Relaxed structures: SrIrPdGa2

In SrIrPdGa2, every Ir atom was replaced by Cu or Pt. Each began in the structure of SrIrPdGa2, and the atoms and the lattice relaxed within its symmetry.

SrIrPdGa2 (I-4m2), relaxed in SOGGA (VASP):
{"group": "I-4m2", "cell": {"a": 4.2, "c": 10.639}, "sites": [["Ga", "4e", 0, 0, 0.3734], ["Ir", "2c", 0, 0.5, 0.25], ["Pd", "2d", 0, 0.5, 0.75], ["Sr", "2a", 0, 0, 0]]}

SrIrPdGa2 (I-4m2), relaxed in LDA (VASP):
{"group": "I-4m2", "cell": {"a": 4.182, "c": 10.548}, "sites": [["Ga", "4e", 0, 0, 0.3737], ["Ir", "2c", 0, 0.5, 0.25], ["Pd", "2d", 0, 0.5, 0.75], ["Sr", "2a", 0, 0, 0]]}

SrIrPdGa2 (I-4m2), relaxed in r2SCAN (our DFT code):
{"group": "I-4m2", "cell": {"a": 4.262, "c": 10.705}, "sites": [["Ga", "4e", 0, 0, 0.3702], ["Ir", "2c", 0, 0.5, 0.25], ["Pd", "2d", 0, 0.5, 0.75], ["Sr", "2a", 0, 0, 0]]}

SrCuPdGa2 (I-4m2), relaxed in r2SCAN (our DFT code):
{"group": "I-4m2", "cell": {"a": 4.44, "c": 9.986}, "sites": [["Cu", "2c", 0, 0.5, 0.25], ["Ga", "4e", 0, 0, 0.3647], ["Pd", "2d", 0, 0.5, 0.75], ["Sr", "2a", 0, 0, 0]]}

SrCuPdGa2 (I-4m2), relaxed in LDA (SIESTA):
{"group": "I-4m2", "cell": {"a": 4.371, "c": 9.764}, "sites": [["Cu", "2c", 0, 0.5, 0.25], ["Ga", "4e", 0, 0, 0.3675], ["Pd", "2d", 0, 0.5, 0.75], ["Sr", "2a", 0, 0, 0]]}

SrPtPdGa2 (I-4m2), relaxed in SOGGA (VASP):
{"group": "I-4m2", "cell": {"a": 4.201, "c": 10.795}, "sites": [["Ga", "4e", 0, 0, 0.3763], ["Pd", "2d", 0, 0.5, 0.75], ["Pt", "2c", 0, 0.5, 0.25], ["Sr", "2a", 0, 0, 0]]}

SrPtPdGa2 (I-4m2), relaxed in LDA (VASP):
{"group": "I-4m2", "cell": {"a": 4.181, "c": 10.704}, "sites": [["Ga", "4e", 0, 0, 0.3766], ["Pd", "2d", 0, 0.5, 0.75], ["Pt", "2c", 0, 0.5, 0.25], ["Sr", "2a", 0, 0, 0]]}

SrPtPdGa2 (I-4m2), relaxed in r2SCAN (our DFT code):
{"group": "I-4m2", "cell": {"a": 4.366, "c": 10.477}, "sites": [["Ga", "4e", 0, 0, 0.3694], ["Pd", "2d", 0, 0.5, 0.75], ["Pt", "2c", 0, 0.5, 0.25], ["Sr", "2a", 0, 0, 0]]}
